Orthorhombic Ta4RhAl11 from first principles

This crystal was derived from Ta4NiAl11 (C222; itself made from TaAl3 by substitution) by replacing Ni by Rh.

VASP relaxed the cell in LDA, with PBE PAW potentials (Al, Rh_pv, Ta_pv), a 450 eV cutoff, Gaussian smearing of 0.1 eV. That geometry also served for LAK (VASP). A copy was also relaxed with the machine-learned potential MACE-MPA-0.

Computing times, on virtual CPUs of a shared server
Method | k-points | One run
LDA (VASP) | 7×7×3 | 89 s on 6 CPUs
LAK (VASP) | 7×7×3 | 5.8 min on 12 CPUs
MACE-MPA-0 | n/a | under 1 s on 1 CPU
One run is the wall time to compute the 16-atom cell from scratch, at fixed geometry with those k-points, plus any analysis of its bands, orbitals and charges, which differs between methods.

The density of states is a broadened average over interpolated bands, and can be 20% or more from the value at the Fermi level itself.

The crystal is orthorhombic (C222). Its primitive cell in extended XYZ format, in Å:
16
Lattice="-5.002 -0.024 0 2.1554 -4.5139 0 0 0 10.7544" pbc="T T T"
Al -2.501 -0.012 9.415
Al 0 0 0
Al -1.423 -2.269 0
Al 1.078 -2.257 1.34
Al -1.423 -2.269 2.736
Al 0 0 2.682
Al -2.501 -0.012 4.083
Al 0 0 5.377
Al 1.078 -2.257 6.672
Al -1.423 -2.269 8.019
Al 0 0 8.073
Rh -1.423 -2.269 5.377
Ta 1.078 -2.257 9.408
Ta -2.501 -0.012 1.346
Ta 1.078 -2.257 4.002
Ta -2.501 -0.012 6.753

Property | Method and value
Formation energy (eV/atom) | LDA gives −0.345, MACE-MPA-0 gives −0.368
Volume per atom (Å³) | LDA gives 15.21, MACE-MPA-0 gives 15.38
Bulk modulus (GPa) | MACE-MPA-0 gives 171
Density of states within 0.4 eV of E_F (states/eV per atom) | LDA gives 0.40, LAK gives 0.36

It has no band gap in LDA, and the states at the Fermi level are mainly Ta d and Rh d.

At 0 K, MACE-MPA-0 finds no imaginary vibration in a supercell of 64 atoms.